Relaxed structures: Ru4Zn2SnGe

One point defect at a time was put into Ru4Zn2SnGe: Ge-on-Zn antisite (8-fold site); Zn vacancy (14-fold site); Zn-on-Ge antisite. The perfect cell has 32 atoms. Its lattice was held, and the atoms relaxed.

Ru4Zn2SnGe (P4/mmm), relaxed in r2SCAN:
{"group": "P4/mmm", "cell": {"a": 4.292, "c": 6.134}, "sites": [["Ge", "1c", 0.5, 0.5, 0], ["Ru", "4i", 0, 0.5, 0.2363], ["Sn", "1b", 0, 0, 0.5], ["Zn", "1a", 0, 0, 0], ["Zn", "1d", 0.5, 0.5, 0.5]]}

Ru4Zn2SnGe (P4/mmm), relaxed in PBEsol:
{"group": "P4/mmm", "cell": {"a": 4.273, "c": 6.12}, "sites": [["Ge", "1c", 0.5, 0.5, 0], ["Ru", "4i", 0, 0.5, 0.2361], ["Sn", "1b", 0, 0, 0.5], ["Zn", "1a", 0, 0, 0], ["Zn", "1d", 0.5, 0.5, 0.5]]}

A neutral Ge-on-Zn antisite (8-fold site) in Ru4Zn2SnGe (P4/mmm), 32-atom cell, relaxed in r2SCAN:
{"group": "I4/mmm", "cell": {"a": 8.584, "c": 12.269}, "sites": [["Ge", "2a", 0, 0, 0], ["Ge", "8h", 0.2457, 0.2457, 0.5], ["Ru", "16n", 0, 0.2451, 0.1164], ["Ru", "16n", 0, 0.2519, 0.3809], ["Sn", "4d", 0, 0.5, 0.25], ["Sn", "4e", 0, 0, 0.2536], ["Zn", "2b", 0, 0, 0.5], ["Zn", "4c", 0, 0.5, 0], ["Zn", "8f", 0.25, 0.25, 0.25]]}

A neutral Ge-on-Zn antisite (8-fold site) in Ru4Zn2SnGe (P4/mmm), 32-atom cell, relaxed in PBEsol:
{"group": "I4/mmm", "cell": {"a": 8.546, "c": 12.24}, "sites": [["Ge", "2a", 0, 0, 0], ["Ge", "8h", 0.246, 0.246, 0.5], ["Ru", "16n", 0, 0.2455, 0.1166], ["Ru", "16n", 0, 0.2518, 0.381], ["Sn", "4d", 0, 0.5, 0.25], ["Sn", "4e", 0, 0, 0.2535], ["Zn", "2b", 0, 0, 0.5], ["Zn", "4c", 0, 0.5, 0], ["Zn", "8f", 0.25, 0.25, 0.25]]}

A neutral Zn vacancy (14-fold site) in Ru4Zn2SnGe (P4/mmm), 32-atom cell, relaxed in r2SCAN:
{"group": "I4/mmm", "cell": {"a": 8.584, "c": 12.269}, "sites": [["Ge", "4d", 0, 0.5, 0.25], ["Ge", "4e", 0, 0, 0.2561], ["Ru", "16n", 0, 0.2461, 0.13], ["Ru", "16n", 0, 0.2559, 0.3648], ["Sn", "8h", 0.2437, 0.2437, 0.5], ["Zn", "2a", 0, 0, 0], ["Zn", "4c", 0, 0.5, 0], ["Zn", "8f", 0.25, 0.25, 0.25]]}

A neutral Zn vacancy (14-fold site) in Ru4Zn2SnGe (P4/mmm), 32-atom cell, relaxed in PBEsol:
{"group": "I4/mmm", "cell": {"a": 8.546, "c": 12.24}, "sites": [["Ge", "4d", 0, 0.5, 0.25], ["Ge", "4e", 0, 0, 0.2563], ["Ru", "16n", 0, 0.2459, 0.13], ["Ru", "16n", 0, 0.2562, 0.3647], ["Sn", "8h", 0.2434, 0.2434, 0.5], ["Zn", "2a", 0, 0, 0], ["Zn", "4c", 0, 0.5, 0], ["Zn", "8f", 0.25, 0.25, 0.25]]}

A neutral Zn-on-Ge antisite in Ru4Zn2SnGe (P4/mmm), 32-atom cell, relaxed in r2SCAN:
{"group": "I4/mmm", "cell": {"a": 8.584, "c": 12.269}, "sites": [["Ge", "2a", 0, 0, 0], ["Ge", "4c", 0, 0.5, 0], ["Ru", "16n", 0, 0.2482, 0.1175], ["Ru", "16n", 0, 0.2562, 0.3803], ["Sn", "8f", 0.25, 0.25, 0.25], ["Zn", "2b", 0, 0, 0.5], ["Zn", "4d", 0, 0.5, 0.25], ["Zn", "4e", 0, 0, 0.2559], ["Zn", "8h", 0.2464, 0.2464, 0.5]]}

A neutral Zn-on-Ge antisite in Ru4Zn2SnGe (P4/mmm), 32-atom cell, relaxed in PBEsol:
{"group": "I4/mmm", "cell": {"a": 8.546, "c": 12.24}, "sites": [["Ge", "2a", 0, 0, 0], ["Ge", "4c", 0, 0.5, 0], ["Ru", "16n", 0, 0.2482, 0.1174], ["Ru", "16n", 0, 0.256, 0.3804], ["Sn", "8f", 0.25, 0.25, 0.25], ["Zn", "2b", 0, 0, 0.5], ["Zn", "4d", 0, 0.5, 0.25], ["Zn", "4e", 0, 0, 0.2556], ["Zn", "8h", 0.2466, 0.2466, 0.5]]}
